Relaxed structures from a DFT study of interstitial Cl in MoS2 (P63/mmc)

They can include metastable forms and reference structures, such as a clean host or a free molecule. Learned potentials proposed many of the starting structures, and made any amorphous part.

A periodic cell (ClMo18S36, charge +1), relaxed in r2SCAN+rVV10:
55
Lattice="9.5196 0 0 4.7598 8.2442 0 0 0 12.4361" pbc="T T T"
S 1.592 0.922 1.386
S 4.784 0.924 1.393
S 7.941 0.916 1.4
S 3.188 3.684 1.384
S 6.38 3.68 1.401
S 9.519 3.681 1.398
S 4.762 6.429 1.393
S 7.952 6.412 1.401
S 11.127 6.434 1.397
Mo 3.185 1.837 2.926
Mo 6.369 1.846 2.944
Mo 9.514 1.844 2.934
Mo 4.788 4.601 2.929
Mo 11.103 4.603 2.931
Mo 6.353 7.318 2.932
Mo 9.536 7.326 2.944
Mo 7.948 4.589 2.968
Mo 12.702 7.336 2.965
S 1.555 0.894 4.428
S 3.19 3.74 4.415
S 4.809 0.906 4.452
S 7.948 0.933 4.514
S 6.358 3.678 4.514
S 9.542 3.671 4.513
S 4.781 6.421 4.509
S 7.946 6.43 4.513
S 11.115 6.421 4.513
Cl 3.08 2.01 6.434
S 6.361 1.785 7.913
S 9.558 1.777 7.927
S 4.76 4.539 7.932
S 7.963 4.543 7.903
S 11.153 4.541 7.932
S 6.366 7.312 7.92
S 9.55 7.299 7.907
S 12.713 7.285 7.905
S 3.195 1.805 8.335
Mo 4.87 0.832 9.542
Mo 7.957 0.893 9.458
Mo 6.372 3.628 9.46
Mo 9.556 3.624 9.467
Mo 4.799 6.374 9.462
Mo 7.961 6.389 9.46
Mo 11.117 6.372 9.465
Mo 1.536 0.837 9.562
Mo 3.2 3.727 9.579
S 6.414 1.815 11.047
S 7.96 4.546 10.999
S 12.714 7.291 11.002
S 3.205 1.788 11.077
S 9.496 1.808 11.055
S 4.835 4.578 11.059
S 11.086 4.578 11.065
S 6.364 7.244 11.053
S 9.55 7.249 11.051

A periodic cell (ClMo18S36, charge +1), relaxed in HSE06:
55
Lattice="9.5196 0 0 4.7598 8.2442 0 0 0 12.4361" pbc="T T T"
S 11.101 6.409 1.749
S 1.536 0.887 1.822
S 4.807 0.893 1.809
S 7.933 0.923 1.751
S 3.177 3.718 1.816
S 6.346 3.664 1.751
S 9.525 3.66 1.751
S 4.767 6.409 1.752
S 7.932 6.421 1.75
Mo 3.17 1.828 3.303
Mo 6.355 1.832 3.302
Mo 9.501 1.832 3.306
Mo 4.767 4.586 3.304
Mo 7.934 4.58 3.274
Mo 11.096 4.587 3.301
Mo 6.338 7.31 3.307
Mo 9.523 7.315 3.3
Mo 12.688 7.323 3.277
S 1.582 0.913 4.831
S 4.766 0.914 4.827
S 7.929 0.903 4.821
S 3.175 3.67 4.828
S 6.364 3.672 4.816
S 9.509 3.672 4.818
S 4.748 6.415 4.823
S 7.937 6.399 4.817
S 11.114 6.417 4.819
S 3.179 1.832 7.621
S 9.47 1.847 7.632
S 6.397 1.853 7.635
S 4.807 4.613 7.632
S 11.065 4.613 7.628
S 6.335 7.277 7.631
S 9.53 7.277 7.631
S 7.938 4.583 7.691
S 12.689 7.324 7.688
Mo 1.512 0.872 9.103
Mo 4.849 0.867 9.112
Mo 3.177 3.767 9.105
Mo 7.937 0.931 9.205
Mo 6.345 3.663 9.206
Mo 9.537 3.659 9.201
Mo 4.776 6.407 9.204
Mo 7.938 6.431 9.202
Mo 11.092 6.403 9.203
S 3.176 1.835 10.324
S 6.336 1.817 10.725
S 9.535 1.813 10.72
S 4.742 4.575 10.724
S 7.939 4.582 10.736
S 11.125 4.576 10.728
S 6.338 7.348 10.721
S 9.528 7.341 10.73
S 12.689 7.322 10.737
Cl 3.116 1.835 12.235

A periodic cell (ClMo18S36, net moment 1 μB), relaxed in HSE06:
55
Lattice="9.5196 0 0 4.7598 8.2442 0 0 0 12.4361" pbc="T T T"
Cl 2.308 1.527 0.013
S 11.125 6.418 1.743
S 4.767 0.943 1.784
S 7.955 0.933 1.763
S 3.218 3.67 1.803
S 6.368 3.676 1.755
S 9.541 3.652 1.76
S 4.79 6.415 1.767
S 7.935 6.429 1.76
S 1.547 0.893 1.99
Mo 6.359 1.836 3.293
Mo 4.779 4.587 3.306
Mo 7.962 4.59 3.283
Mo 11.125 4.583 3.288
Mo 9.534 7.336 3.282
Mo 12.707 7.331 3.281
Mo 3.196 1.843 3.367
Mo 9.493 1.853 3.363
Mo 6.355 7.289 3.368
S 4.803 0.909 4.838
S 7.913 0.903 4.84
S 3.194 3.699 4.846
S 6.384 3.675 4.811
S 9.537 3.706 4.838
S 4.745 6.403 4.847
S 7.983 6.401 4.836
S 11.123 6.42 4.801
S 1.588 0.915 4.892
S 3.203 1.845 7.563
S 9.507 1.847 7.61
S 6.392 1.858 7.607
S 4.81 4.607 7.617
S 11.09 4.6 7.617
S 6.361 7.305 7.617
S 9.536 7.294 7.619
S 12.694 7.318 7.645
S 7.946 4.587 7.654
Mo 1.595 0.918 9.089
Mo 4.819 0.906 9.085
Mo 7.944 0.92 9.149
Mo 3.196 3.715 9.092
Mo 6.365 3.67 9.175
Mo 9.535 3.667 9.167
Mo 4.78 6.422 9.163
Mo 7.948 6.422 9.173
Mo 11.112 6.408 9.172
S 3.244 1.871 10.465
S 6.357 1.822 10.688
S 9.521 1.812 10.652
S 4.764 4.586 10.692
S 7.948 4.582 10.712
S 11.135 4.568 10.695
S 9.536 7.35 10.694
S 12.7 7.33 10.701
S 6.35 7.352 10.672

A periodic cell (ClMo18S36, charge -1), relaxed in HSE06:
55
Lattice="9.5196 0 0 4.7598 8.2442 0 0 0 12.4361" pbc="T T T"
Cl 1.615 2.729 0.01
S 4.775 0.908 1.731
S 7.971 0.906 1.732
S 11.134 6.38 1.731
S 1.612 0.834 1.817
S 3.267 3.685 1.815
S 6.377 3.672 1.77
S 9.489 3.677 1.814
S 4.81 6.388 1.772
S 7.94 6.385 1.772
Mo 3.201 1.813 3.296
Mo 6.369 1.811 3.265
Mo 9.537 1.808 3.299
Mo 4.801 4.572 3.343
Mo 7.945 4.572 3.343
Mo 11.133 4.562 3.295
Mo 6.374 7.292 3.345
Mo 9.546 7.309 3.264
Mo 12.714 7.308 3.265
S 1.616 0.907 4.835
S 4.799 0.893 4.796
S 7.943 0.889 4.797
S 3.198 3.646 4.835
S 6.376 3.617 4.842
S 9.554 3.646 4.834
S 4.761 6.413 4.842
S 7.99 6.411 4.842
S 11.134 6.408 4.796
S 3.196 1.817 7.62
S 6.374 1.846 7.613
S 9.552 1.817 7.62
S 11.134 4.556 7.621
S 9.521 7.296 7.613
S 12.749 7.294 7.613
S 4.808 4.573 7.658
S 7.952 4.57 7.66
S 6.376 7.299 7.659
Mo 4.805 0.891 9.112
Mo 7.949 0.891 9.111
Mo 11.136 6.415 9.111
Mo 1.618 0.9 9.16
Mo 9.549 3.65 9.16
Mo 3.214 3.655 9.156
Mo 6.382 3.652 9.19
Mo 4.796 6.4 9.19
Mo 7.964 6.398 9.191
S 3.262 1.785 10.64
S 9.483 1.777 10.639
S 11.139 4.628 10.639
S 6.373 1.791 10.684
S 4.779 4.556 10.723
S 7.975 4.555 10.725
S 6.376 7.327 10.724
S 9.57 7.323 10.683
S 12.7 7.319 10.684

A periodic cell (ClMo18S36, charge +1), relaxed in DD-RSH-CAM:
55
Lattice="9.5196 0 0 4.7598 8.2442 0 0 0 12.4361" pbc="T T T"
S 11.101 6.409 1.749
S 1.537 0.887 1.822
S 4.807 0.893 1.809
S 7.933 0.923 1.752
S 3.177 3.717 1.816
S 6.346 3.664 1.751
S 9.525 3.66 1.751
S 4.767 6.409 1.753
S 7.932 6.421 1.751
Mo 3.169 1.828 3.304
Mo 6.354 1.832 3.302
Mo 9.501 1.831 3.306
Mo 4.767 4.585 3.304
Mo 7.934 4.58 3.274
Mo 11.096 4.587 3.301
Mo 6.338 7.311 3.307
Mo 9.523 7.316 3.3
Mo 12.688 7.323 3.277
S 1.582 0.914 4.831
S 4.766 0.914 4.827
S 7.929 0.903 4.821
S 3.175 3.67 4.828
S 6.365 3.673 4.816
S 9.51 3.672 4.818
S 4.748 6.415 4.823
S 7.937 6.4 4.817
S 11.114 6.417 4.819
S 3.179 1.832 7.62
S 9.47 1.847 7.632
S 6.397 1.853 7.635
S 4.807 4.612 7.632
S 11.065 4.613 7.628
S 6.335 7.276 7.631
S 9.53 7.277 7.631
S 7.938 4.583 7.691
S 12.688 7.324 7.688
Mo 1.512 0.872 9.104
Mo 4.85 0.867 9.113
Mo 3.177 3.768 9.106
Mo 7.937 0.93 9.205
Mo 6.345 3.663 9.206
Mo 9.537 3.659 9.202
Mo 4.776 6.407 9.204
Mo 7.938 6.431 9.202
Mo 11.092 6.403 9.203
S 3.175 1.835 10.321
S 6.337 1.817 10.725
S 9.535 1.812 10.719
S 4.742 4.576 10.724
S 7.939 4.582 10.735
S 11.124 4.576 10.728
S 6.338 7.348 10.72
S 9.528 7.34 10.73
S 12.689 7.322 10.737
Cl 3.116 1.835 12.234

A periodic cell (ClMo18S36, net moment 1 μB), relaxed in DD-RSH-CAM:
55
Lattice="9.5196 0 0 4.7598 8.2442 0 0 0 12.4361" pbc="T T T"
Cl 2.309 1.526 0.013
S 11.125 6.418 1.744
S 4.767 0.943 1.785
S 7.955 0.933 1.764
S 3.218 3.67 1.804
S 6.368 3.676 1.755
S 9.541 3.652 1.76
S 4.789 6.415 1.768
S 7.936 6.428 1.76
S 1.548 0.895 1.991
Mo 6.359 1.835 3.293
Mo 4.779 4.587 3.307
Mo 7.962 4.59 3.283
Mo 11.125 4.583 3.288
Mo 9.534 7.336 3.282
Mo 12.707 7.331 3.281
Mo 3.197 1.843 3.369
Mo 9.493 1.853 3.362
Mo 6.355 7.289 3.368
S 4.803 0.909 4.838
S 7.913 0.903 4.84
S 3.194 3.7 4.847
S 6.384 3.675 4.811
S 9.537 3.706 4.838
S 4.745 6.404 4.847
S 7.983 6.401 4.836
S 11.123 6.42 4.801
S 1.588 0.915 4.892
S 3.203 1.845 7.563
S 9.507 1.847 7.609
S 6.391 1.858 7.607
S 4.81 4.607 7.617
S 11.09 4.6 7.617
S 6.361 7.304 7.617
S 9.535 7.294 7.619
S 12.693 7.318 7.645
S 7.946 4.587 7.654
Mo 1.594 0.918 9.087
Mo 4.819 0.906 9.086
Mo 7.944 0.92 9.149
Mo 3.196 3.715 9.092
Mo 6.365 3.671 9.175
Mo 9.535 3.667 9.167
Mo 4.78 6.422 9.163
Mo 7.948 6.422 9.173
Mo 11.112 6.408 9.172
S 3.242 1.87 10.464
S 6.357 1.823 10.688
S 9.521 1.811 10.651
S 4.764 4.586 10.691
S 7.947 4.582 10.711
S 11.135 4.569 10.694
S 9.536 7.349 10.694
S 12.7 7.33 10.7
S 6.35 7.352 10.671

A periodic cell (ClMo18S36, charge -1), relaxed in DD-RSH-CAM:
55
Lattice="9.5196 0 0 4.7598 8.2442 0 0 0 12.4361" pbc="T T T"
Cl 1.615 2.729 0.01
S 4.775 0.908 1.732
S 7.971 0.906 1.734
S 11.135 6.38 1.732
S 1.612 0.836 1.818
S 3.267 3.685 1.816
S 6.377 3.672 1.772
S 9.49 3.677 1.815
S 4.81 6.388 1.773
S 7.941 6.385 1.773
Mo 3.201 1.813 3.297
Mo 6.369 1.811 3.265
Mo 9.537 1.808 3.3
Mo 4.801 4.572 3.344
Mo 7.946 4.572 3.344
Mo 11.133 4.562 3.296
Mo 6.374 7.292 3.345
Mo 9.547 7.309 3.265
Mo 12.714 7.308 3.265
S 1.617 0.907 4.836
S 4.8 0.893 4.796
S 7.943 0.889 4.798
S 3.198 3.646 4.836
S 6.377 3.617 4.842
S 9.555 3.646 4.835
S 4.761 6.413 4.843
S 7.99 6.411 4.843
S 11.134 6.408 4.796
S 3.196 1.817 7.62
S 6.374 1.846 7.612
S 9.552 1.817 7.62
S 11.134 4.556 7.62
S 9.521 7.295 7.613
S 12.749 7.294 7.612
S 4.808 4.573 7.657
S 7.951 4.57 7.659
S 6.376 7.299 7.659
Mo 4.805 0.891 9.111
Mo 7.949 0.891 9.111
Mo 11.136 6.415 9.111
Mo 1.618 0.9 9.159
Mo 3.214 3.655 9.155
Mo 6.382 3.652 9.19
Mo 9.549 3.65 9.159
Mo 4.796 6.4 9.19
Mo 7.964 6.398 9.19
S 3.261 1.786 10.64
S 9.483 1.778 10.639
S 11.139 4.627 10.638
S 6.373 1.791 10.683
S 4.779 4.556 10.721
S 7.975 4.555 10.723
S 6.375 7.327 10.723
S 9.57 7.322 10.682
S 12.7 7.319 10.683
